Hf5ZrCN5 (Cm)

The starting structure is that of HfN (Fm-3m), with 1/6 of the Hf replaced by Zr and 1/6 of the N replaced by C in one ordered arrangement.

How was it computed?
r2SCAN: meta-GGA DFT (our DFT code), gave the structure
PET-OMat-S: machine-learned potential, relaxed for itself

Computing times, on virtual CPUs of a shared Intel Xeon (Granite Rapids) server
Method | k-points | One run
r2SCAN (our DFT code) | 11×7×4 | 96 s on 16 CPUs
r2SCAN (VASP) | 11×7×4 | not given
r2SCAN+rVV10 (VASP) | 11×7×4 | not given
PET-OMat-S | n/a | under 1 s on 1 CPU
One run is the wall time to compute the 12-atom cell from scratch, at fixed geometry with those k-points, plus any analysis of its bands, orbitals and charges, which differs between methods.

The formation energy's elemental references include diamond-cubic C. The density of states is a broadened average over interpolated bands, and can be 20% or more from the value at the Fermi level itself. The k-mesh alone can make changes of about 3% in the density of states, so its trend here is hardly resolved.

What does the calculation predict?
Method | Formation energy (eV/atom) | Volume per atom (Å³) | Bulk modulus (GPa) | Density of states within 0.4 eV of E_F (states/eV per atom)
r2SCAN | −1.800 | 11.83 | n/a | 0.27
PET-OMat-S | −1.704 | 11.90 | 247 | n/a

It has no band gap in r2SCAN, and the states at the Fermi level are mainly Hf d.

What is known of its stability?
At 0 K, PET-OMat-S finds no imaginary vibration in a supercell of 24 atoms.

Where are the atoms?
The crystal is monoclinic (Cm). Its primitive cell in extended XYZ format, in Å:
12
Lattice="0.0006 3.2203 -0.0003 -5.5849 0.001 0 2.7917 -1.6099 7.8938" pbc="T T T"
C -2.809 1.611 3.934
N -3.728 0.001 1.296
N -1.885 0.001 6.631
N -0.927 1.61 1.286
N 0.019 0 3.904
N 0.95 1.611 6.629
Zr -0.945 1.611 5.259
Hf -2.786 1.611 7.886
Hf -4.637 1.611 2.641
Hf -3.709 0.001 5.245
Hf -0.007 0.001 7.892
Hf -1.877 0.001 2.651